Monoclinic Ti4As4TeSe3 from first principles

Ti4As4TeSe3 was built from TiAsTe (Immm) by replacing 75% of the Te by Se in an ordered pattern.

Method
Structure relaxed by r2SCAN in a DFT program. Relaxed separately: PBEsol and the machine-learned potential PET-MAD-S 1.6.

Computing times, on virtual CPUs of a shared Intel Xeon server
Method | k-points | One run
r2SCAN | 6×5×6 | 4.5 min on 1 CPU
PBEsol | 6×5×6 | 2.7 min on 1 CPU
PET-MAD-S 1.6 | n/a | under 1 s on 1 CPU
PBEsol+DMFT (w2dynamics) | 6×6×6 | not given
One run is the wall time to compute the 12-atom cell from scratch, at fixed geometry with those k-points, plus any analysis of its bands, orbitals and charges, which differs between methods. DMFT's k-points and times are for primitive cells, which can have fewer atoms, and one run covers its bands and all the iterations of its loop.

The density of states is a broadened average over interpolated bands, and can be 20% or more from the value at the Fermi level itself.

Properties
Formation energy (eV/atom): r2SCAN gives −0.921, PBEsol gives −0.895, PET-MAD-S 1.6 gives −0.930
Volume per atom (Å³): r2SCAN gives 18.61, PBEsol gives 17.93, PET-MAD-S 1.6 gives 18.81
Bulk modulus (GPa): PBEsol gives 107, PET-MAD-S 1.6 gives 93
Density of states within 0.4 eV of E_F (states/eV per atom): r2SCAN gives 0.22, PBEsol gives 0.22
Shear modulus (GPa): PBEsol gives 76, PET-MAD-S 1.6 gives 61
Debye temperature from elasticity (K): PBEsol gives 425, PET-MAD-S 1.6 gives 386

It has no band gap in r2SCAN. Dynamical mean-field theory (PBEsol+DMFT in w2dynamics; U = 3.7 eV and J = 0.57 eV on Ti d; a static U of 2 eV on As p and 3 eV on Se p and 2 eV on Te p) describes the paramagnet at 600 K. Such results depend on U and J, and some true Mott insulators stay metals. The paramagnet is a Fermi liquid. It has a mass enhancement of 1.1 and no large unscreened d moment.

Stability
At 0 K, r2SCAN finds no imaginary vibration at the zone centre. Its r2SCAN energy of mixing from TiAsTe and TiAsSe in the Immm structure is +14 meV/atom.

Structure
The crystal is monoclinic (C2). Its primitive cell in extended XYZ format, in Å:
12
Lattice="3.5149 5.1317 0 3.5167 -5.133 0 -1.7574 -2.5659 -6.1891" pbc="T T T"
Ti 1.762 -2.5 -1.578
Ti 1.754 2.499 -1.578
Ti 0.042 0.004 -4.642
Ti 3.474 -0.005 -4.642
As 1.754 -6.444 -6.177
As 3.517 1.246 -0.01
As 1.764 -3.822 -6.177
As 3.513 3.885 -0.01
Se 3.516 -2.567 -3.547
Se 0 -2.566 -3.56
Se 1.758 0 -2.653
Te 5.274 -0.001 -2.561